Crystal record: Sc2Cu2GeSiSb2 (P-4m2)

This crystal was modelled from Zr2Cu2GeSiSb2 (P-4m2) by replacing Zr by Sc.

r2SCAN: meta-GGA DFT (our DFT code), gave the structure
HSE06: hybrid DFT (our DFT code), relaxed for itself
PBEsol: plane-wave DFT (our DFT code), relaxed for itself
PET-OMat-S: machine-learned potential, relaxed for itself

Computing times, on virtual CPUs of a shared AMD EPYC server
Method | k-points | One run
r2SCAN (our DFT code) | 11×11×4 | 80 s on 1 CPU
PBEsol (our DFT code) | 11×11×4 | 60 s on 1 CPU
r2SCAN-L (VASP) | 11×11×4 | not given
r2SCAN+SOC (our DFT code) | 11×11×4 | 1.8 min on 2 CPUs
HSE06 (our DFT code) | 9×9×3 | 51 s on 6 CPUs
PET-OMat-S | n/a | under 1 s on 1 CPU
One run is the wall time to compute the 8-atom cell from scratch, at fixed geometry with those k-points, plus any analysis of its bands, orbitals and charges, which differs between methods.

HSE06 tends to make a metal's bands too wide and its moments too large, so a GGA is often nearer to measurement. The density of states is a broadened average over interpolated bands, and can be 20% or more from the value at the Fermi level itself.

Property | r2SCAN | HSE06 | PBEsol | PET-OMat-S
Formation energy (eV/atom) | −0.426 | −0.467 | −0.463 | −0.402
Volume per atom (Å³) | 18.43 | 18.38 | 17.72 | 18.60
Bulk modulus (GPa) | 84 | 85 | 92 | 83
Density of states at E_F (states/eV per atom) | 0.44 | 0.38 | 0.45 | n/a
Shear modulus (GPa) | 41 | 42 | 48 | 44
Debye temperature from elasticity (K) | 320 | 325 | 342 | 331
Highest phonon at Γ (cm⁻¹) | n/a | 242 | 253 | 245

It has no band gap in r2SCAN. It has none in HSE06 either.

At 0 K, PBEsol finds no imaginary vibration at the zone centre.

The crystal is tetragonal (P-4m2). Its primitive cell in POSCAR format:
Sc2Cu2GeSiSb2
1.0
3.9216 0 0
0 3.9216 0
0 0 9.5888
Si Cu Ge Sc Sb
1 2 1 2 2
Direct
0 0 0.5
0 0 0
0.5 0.5 0
0.5 0.5 0.5
0 0.5 0.2768
0.5 0 0.7232
0 0.5 0.819
0.5 0 0.181